Relaxed structures: La4Mg3Zn

One point defect at a time was put into La4Mg3Zn: Mg vacancy; La vacancy. The perfect cell has 32 atoms. Its lattice was held, and the atoms relaxed.

La4Mg3Zn (Im-3m), relaxed in r2SCAN:
{"group": "Im-3m", "cell": {"a": 7.835}, "sites": [["La", "8c", 0.25, 0.25, 0.25], ["Mg", "6b", 0, 0, 0.5], ["Zn", "2a", 0, 0, 0]]}

A neutral Mg vacancy in La4Mg3Zn (Im-3m), 32-atom cell, relaxed in r2SCAN:
{"group": "I4/mmm", "cell": {"a": 11.08, "c": 15.669}, "sites": [["La", "16n", 0, 0.2439, 0.3789], ["La", "16n", 0, 0.2533, 0.1274], ["Mg", "2a", 0, 0, 0], ["Mg", "4d", 0, 0.5, 0.25], ["Mg", "8f", 0.25, 0.25, 0.25], ["Mg", "8h", 0.2434, 0.2434, 0], ["Zn", "4c", 0, 0.5, 0], ["Zn", "4e", 0, 0, 0.2435]]}

A neutral Mg vacancy in La4Mg3Zn (Im-3m), 32-atom cell, relaxed in PBE:
{"group": "I4/mmm", "cell": {"a": 11.067, "c": 15.651}, "sites": [["La", "16n", 0, 0.2447, 0.3781], ["La", "16n", 0, 0.2526, 0.1268], ["Mg", "2a", 0, 0, 0], ["Mg", "4d", 0, 0.5, 0.25], ["Mg", "8f", 0.25, 0.25, 0.25], ["Mg", "8h", 0.2445, 0.2445, 0], ["Zn", "4c", 0, 0.5, 0], ["Zn", "4e", 0, 0, 0.2446]]}

A neutral La vacancy in La4Mg3Zn (Im-3m), 32-atom cell, relaxed in r2SCAN:
{"group": "R-3m", "cell": {"a": 11.08, "c": 27.14}, "sites": [["La", "3b", 0, 0, 0.5], ["La", "6c", 0, 0, 0.2528], ["La", "9d", 0, 0.5, 0.5], ["La", "9e", 0, 0.5, 0], ["La", "18h", 0.0019, 0.5009, 0.7517], ["Mg", "18h", 0.0001, 0.5, 0.8754], ["Mg", "18h", 0.0188, 0.5094, 0.6283], ["Zn", "6c", 0, 0, 0.1304], ["Zn", "6c", 0, 0, 0.3781]]}

A neutral La vacancy in La4Mg3Zn (Im-3m), 32-atom cell, relaxed in PBE:
{"group": "R-3m", "cell": {"a": 11.067, "c": 27.108}, "sites": [["La", "3b", 0, 0, 0.5], ["La", "6c", 0, 0, 0.2527], ["La", "9d", 0, 0.5, 0.5], ["La", "9e", 0, 0.5, 0], ["La", "18h", 0.001, 0.5005, 0.7516], ["Mg", "18h", 0.0002, 0.5001, 0.8754], ["Mg", "18h", 0.0188, 0.5094, 0.6281], ["Zn", "6c", 0, 0, 0.1291], ["Zn", "6c", 0, 0, 0.3778]]}
